Relaxed structures: NbO2

Films of NbO2 with (100) faces were cut to different thicknesses. Each has the bulk's composition, and bare surfaces. The in-plane lattice was held at the bulk's, and all atoms relaxed.

The (100) surface of NbO2 (C2/m), 6.2 Å film, relaxed in PBE (Quantum ESPRESSO):
12
Lattice="3.8903 0 0 0 6.8684 0 0 0 18.7994" pbc="T T F"
O 0 0.18 6.457
Nb 1.945 6.836 6.982
O 1.945 5.171 7.665
O 0 3.1 7.951
Nb 1.945 3.251 8.323
O 1.945 1.107 8.526
O 1.945 3.713 10.274
Nb 1.945 1.569 10.476
O 0 1.72 10.849
O 1.945 6.517 11.135
Nb 1.945 4.852 11.818
O 0 4.639 12.342

The (100) surface of NbO2 (C2/m), 12.4 Å film, relaxed in PBE (Quantum ESPRESSO):
24
Lattice="3.8903 0 0 0 6.8684 0 0 0 24.9799" pbc="T T F"
O 0 0.19 6.506
Nb 1.945 6.843 7.052
O 1.945 5.165 7.676
O 0 3.072 7.938
Nb 1.945 3.224 8.321
O 1.945 1.073 8.619
O 1.945 3.867 10.212
Nb 1.945 1.754 10.528
O 0 1.911 11.011
O 1.945 6.617 11.131
Nb 1.945 4.963 11.835
O 0 4.63 12.302
O 1.945 2.599 12.678
Nb 0 2.266 13.145
O 0 0.613 13.849
O 1.945 5.318 13.969
Nb 0 5.475 14.451
O 0 3.363 14.768
O 0 6.156 16.361
Nb 0 4.005 16.659
O 1.945 4.158 17.042
O 0 2.064 17.304
Nb 0 0.386 17.928
O 1.945 0.17 18.474

The (100) surface of NbO2 (C2/m), 18.5 Å film, relaxed in PBE (Quantum ESPRESSO):
36
Lattice="3.8903 0 0 0 6.8684 0 0 0 31.1604" pbc="T T F"
O 0 0.178 6.508
Nb 1.945 6.834 7.053
O 1.945 5.153 7.669
O 0 3.051 7.927
Nb 1.945 3.211 8.309
O 1.945 1.058 8.621
O 1.945 3.851 10.202
Nb 1.945 1.751 10.529
O 0 1.897 11.014
O 1.945 6.61 11.114
Nb 1.945 4.963 11.823
O 0 4.608 12.279
O 1.945 2.589 12.656
Nb 0 2.292 13.187
O 0 0.632 13.86
O 1.945 5.344 13.876
Nb 0 5.477 14.48
O 0 3.37 14.794
O 0 6.269 16.367
Nb 0 4.162 16.68
O 0 2.139 17.3
O 1.945 4.294 17.285
Nb 0 0.478 17.973
O 1.945 0.181 18.505
O 0 5.031 18.882
Nb 1.945 4.676 19.337
O 1.945 3.029 20.047
O 0 0.874 20.146
Nb 1.945 1.02 20.632
O 1.945 5.788 20.958
O 1.945 1.712 22.539
Nb 1.945 6.428 22.851
O 0 6.587 23.234
O 1.945 4.486 23.492
Nb 1.945 2.805 24.107
O 0 2.592 24.652
